Sr2Sc2Bi2S (I4/mmm)

The starting structure is a calculated one from the Alexandria database (agm004542461).

How was it computed?
The geometry is from r2SCAN (our DFT code, 500 eV cutoff) under symmetry constraints. Single-point runs followed with the hybrid HSE06 (our DFT code). Values from PBEsol (our DFT code) and the machine-learned potential PET-MAD-S 1.6 follow a separate relaxation.

Computing times, on virtual CPUs of a shared AMD EPYC server
Method | k-points | One run
r2SCAN (our DFT code) | 8×8×8 | 77 s on 1 CPU
r2SCAN (VASP) | 8×8×8 | not given
PBEsol (our DFT code) | 8×8×8 | 48 s on 1 CPU
HSE06 (our DFT code) | 8×8×8 | 49 s on 12 CPUs
HISS (our DFT code) | 8×8×8 | 62 s on 12 CPUs
PET-MAD-S 1.6 | n/a | under 1 s on 1 CPU
One run is the wall time to compute the 7-atom cell from scratch, at fixed geometry with those k-points, plus any analysis of its bands, orbitals and charges, which differs between methods.

The formation energy's elemental references include the S8 molecule. HSE06 tends to make a metal's bands too wide and its moments too large, so a GGA is often nearer to measurement. The density of states is a broadened average over interpolated bands, and can be 20% or more from the value at the Fermi level itself.

Where are the atoms?
data_Sr2Sc2Bi2S
_symmetry_space_group_name_H-M 'I4/mmm'
_symmetry_Int_Tables_number 139
_cell_length_a 4.914
_cell_length_b 4.914
_cell_length_c 17.091
_cell_angle_alpha 90
_cell_angle_beta 90
_cell_angle_gamma 90
loop_
_atom_site_label
_atom_site_fract_x
_atom_site_fract_y
_atom_site_fract_z
S1 0 0 0
Sc1 0 0.5 0
Sr1 0 0 0.1715
Bi1 0 0 0.3746

What is known of its stability?
At 0 K, PBEsol finds no imaginary vibration at the zone centre.

What does the calculation predict?
Formation energy (eV/atom): r2SCAN gives −1.290, PBEsol gives −1.170, PET-MAD-S 1.6 gives −1.336
Volume per atom (Å³): r2SCAN gives 29.48, PBEsol gives 28.48, PET-MAD-S 1.6 gives 29.50
Bulk modulus (GPa): PBEsol gives 49, PET-MAD-S 1.6 gives 43
Density of states at E_F (states/eV per atom): r2SCAN gives 1.09, HSE06 gives 0.98, PBEsol gives 1.12
Shear modulus (GPa): PBEsol gives 27, PET-MAD-S 1.6 gives 26
Debye temperature from elasticity (K): PBEsol gives 231, PET-MAD-S 1.6 gives 227

It has no band gap in r2SCAN, and the states at the Fermi level are mainly Sc d. It has none in HSE06 or HISS either.